Relaxed structures: SrMoF6

Films of SrMoF6 were cut with (001) or (110) faces. Each has the bulk's composition, and bare surfaces. The in-plane lattice was held at the bulk's, and all atoms relaxed.

SrMoF6 (Fm-3m), spin-polarized, relaxed in r2SCAN:
{"group": "Fm-3m", "cell": {"a": 8.735}, "sites": [["F", "24e", 0, 0, 0.2759], ["Mo", "4b", 0, 0, 0.5], ["Sr", "4a", 0, 0, 0]]}

The (001) surface of SrMoF6 (Fm-3m), 13.0 Å film, spin-polarized, relaxed in r2SCAN:
24
Lattice="6.1767 0 0 0 6.1767 0 0 0 25.6009" pbc="T T F"
F 0 0 6.506
Mo 0 0 8.371
F 1.4 1.4 8.392
F 4.777 1.4 8.392
F 1.4 4.777 8.392
F 4.777 4.777 8.392
Sr 3.088 3.088 8.512
F 0 0 10.34
F 3.088 3.088 10.802
Sr 0 0 12.8
F 1.707 1.707 12.8
F 4.469 1.707 12.8
Mo 3.088 3.088 12.8
F 1.707 4.469 12.8
F 4.469 4.469 12.8
F 3.088 3.088 14.799
F 0 0 15.261
Sr 3.088 3.088 17.089
Mo 0 0 17.23
F 1.4 1.4 17.209
F 4.777 1.4 17.209
F 1.4 4.777 17.209
F 4.777 4.777 17.209
F 0 0 19.095

The (001) surface of SrMoF6 (Fm-3m), 13.0 Å film, spin-polarized, relaxed in PBEsol:
24
Lattice="6.1486 0 0 0 6.1486 0 0 0 25.6009" pbc="T T F"
F 0 0 6.516
Mo 0 0 8.378
F 1.396 1.396 8.396
F 4.752 1.396 8.396
F 1.396 4.752 8.396
F 4.752 4.752 8.396
Sr 3.074 3.074 8.547
F 0 0 10.335
F 3.074 3.074 10.825
Sr 0 0 12.8
F 1.689 1.689 12.8
F 4.459 1.689 12.8
Mo 3.074 3.074 12.8
F 1.689 4.459 12.8
F 4.459 4.459 12.8
F 3.074 3.074 14.775
F 0 0 15.266
Sr 3.074 3.074 17.054
Mo 0 0 17.223
F 1.396 1.396 17.205
F 4.752 1.396 17.205
F 1.396 4.752 17.205
F 4.752 4.752 17.205
F 0 0 19.085

The (110) surface of SrMoF6 (Fm-3m), 9.2 Å film, spin-polarized, relaxed in r2SCAN:
24
Lattice="6.1767 0 0 0 8.7351 0 0 0 21.9102" pbc="T T F"
F 1.689 0 6.568
F 4.488 0 6.568
Mo 3.088 0 7.798
F 3.088 2.028 7.768
F 3.088 6.707 7.768
Sr 3.088 4.368 8.015
F 1.76 0 9.262
F 4.417 0 9.262
F 1.355 4.368 9.487
F 4.821 4.368 9.487
Sr 0 0 10.955
F 0 2.404 10.955
Mo 0 4.368 10.955
F 0 6.331 10.955
F 1.355 4.368 12.423
F 4.821 4.368 12.423
F 1.76 0 12.649
F 4.417 0 12.649
Sr 3.088 4.368 13.895
Mo 3.088 0 14.113
F 3.088 2.028 14.142
F 3.088 6.707 14.142
F 1.689 0 15.342
F 4.488 0 15.342

The (110) surface of SrMoF6 (Fm-3m), 9.2 Å film, spin-polarized, relaxed in PBEsol:
24
Lattice="6.1486 0 0 0 8.6954 0 0 0 21.9102" pbc="T T F"
F 1.683 0 6.571
F 4.465 0 6.571
Mo 3.074 0 7.803
F 3.074 2.018 7.77
F 3.074 6.677 7.77
Sr 3.074 4.348 8.047
F 1.75 0 9.26
F 4.399 0 9.26
F 1.358 4.348 9.493
F 4.791 4.348 9.493
Sr 0 0 10.955
F 0 2.382 10.955
Mo 0 4.348 10.955
F 0 6.314 10.955
F 1.358 4.348 12.417
F 4.791 4.348 12.417
F 1.75 0 12.65
F 4.399 0 12.65
Sr 3.074 4.348 13.864
Mo 3.074 0 14.107
F 3.074 2.018 14.14
F 3.074 6.677 14.14
F 1.683 0 15.339
F 4.465 0 15.339
